Relaxed structures: GeSi13

One point defect at a time was put into GeSi13: Si vacancy (site 1 of 13); Si vacancy (site 6 of 13). The perfect cell has 42 atoms. Its lattice was held, and the atoms relaxed.

A neutral Si vacancy (site 1 of 13) in GeSi13 (R3m), 42-atom cell, relaxed in PBEsol (VASP):
41
Lattice="0 6.6759 0 5.7815 3.338 0 -1.9272 -1.1127 -22.0183" pbc="T T T"
Si -0.051 -0.029 -21.489
Si 1.981 3.308 -21.491
Si 3.855 6.737 -21.491
Si 1.904 1.099 -20.66
Si 0.026 4.436 -20.661
Si 3.855 4.481 -20.661
Si 1.915 1.105 -18.263
Si 0.014 4.441 -18.263
Si 3.853 4.468 -18.263
Si 3.856 2.226 -17.468
Si 0 2.223 -17.427
Si 1.925 5.565 -17.427
Ge 0 2.22 -14.989
Ge 3.858 2.227 -15.016
Ge 1.923 5.566 -14.989
Si -0.004 -0.002 -14.092
Si 1.931 3.336 -14.118
Si 3.854 6.68 -14.118
Si -0.002 -0.001 -11.695
Si 1.929 3.336 -11.734
Si 3.854 6.678 -11.734
Si 1.94 1.12 -10.895
Si 0.001 4.434 -10.895
Si 3.84 4.46 -10.895
Si 1.951 1.127 -8.498
Si 0 4.42 -8.498
Si 3.828 4.466 -8.498
Si -0.001 2.164 -7.668
Si 3.906 2.255 -7.67
Si 1.874 5.593 -7.668
Si 0 2.046 -5.266
Si 4.009 2.314 -5.268
Si 1.772 5.653 -5.266
Si 1.927 3.338 -4.726
Si 3.854 6.676 -4.726
Si -0.001 0 -3.602
Si 1.927 3.338 -2.412
Si 3.854 6.676 -2.412
Si 1.768 1.021 -1.872
Si 4.015 4.358 -1.875
Si 0 4.637 -1.875

A neutral Si vacancy (site 6 of 13) in GeSi13 (R3m), 42-atom cell, relaxed in PBEsol (VASP):
41
Lattice="0 6.6759 0 5.7815 3.338 0 -1.9272 -1.1127 -22.0183" pbc="T T T"
Si -0.001 0.017 -21.335
Si 1.941 3.329 -21.335
Si 3.842 6.669 -21.335
Si 0.002 4.452 -20.54
Si 3.853 4.452 -20.5
Si 1.928 7.786 -20.5
Si 0.003 4.453 -18.133
Si 3.851 4.453 -18.108
Si 1.927 7.785 -18.108
Si 0 2.229 -17.303
Si 1.924 5.561 -17.278
Si 3.858 8.899 -17.303
Ge 0 2.228 -14.866
Ge 3.857 8.9 -14.866
Ge 1.925 5.562 -14.824
Si -0.015 0.01 -13.961
Si 1.928 3.32 -13.961
Si 3.868 6.684 -13.961
Si -0.027 0.016 -11.573
Si 1.927 3.306 -11.573
Si 3.879 6.69 -11.574
Si 0.052 4.48 -10.742
Si 3.8 4.481 -10.74
Si 1.926 7.727 -10.74
Si 0.15 4.537 -8.34
Si 3.703 4.538 -8.338
Si 1.927 7.614 -8.338
Si 0 2.225 -7.798
Si 3.855 2.225 -7.798
Si 1.927 5.563 -6.709
Si 0 2.225 -5.483
Si 3.854 2.225 -5.483
Si 1.927 3.528 -4.944
Si 0.164 6.581 -4.944
Si 3.691 6.581 -4.943
Si 1.928 3.399 -2.543
Si 0.053 6.646 -2.543
Si 3.803 6.646 -2.541
Si 1.927 1.142 -1.714
Si -0.023 4.437 -1.714
Si 3.88 4.436 -1.714
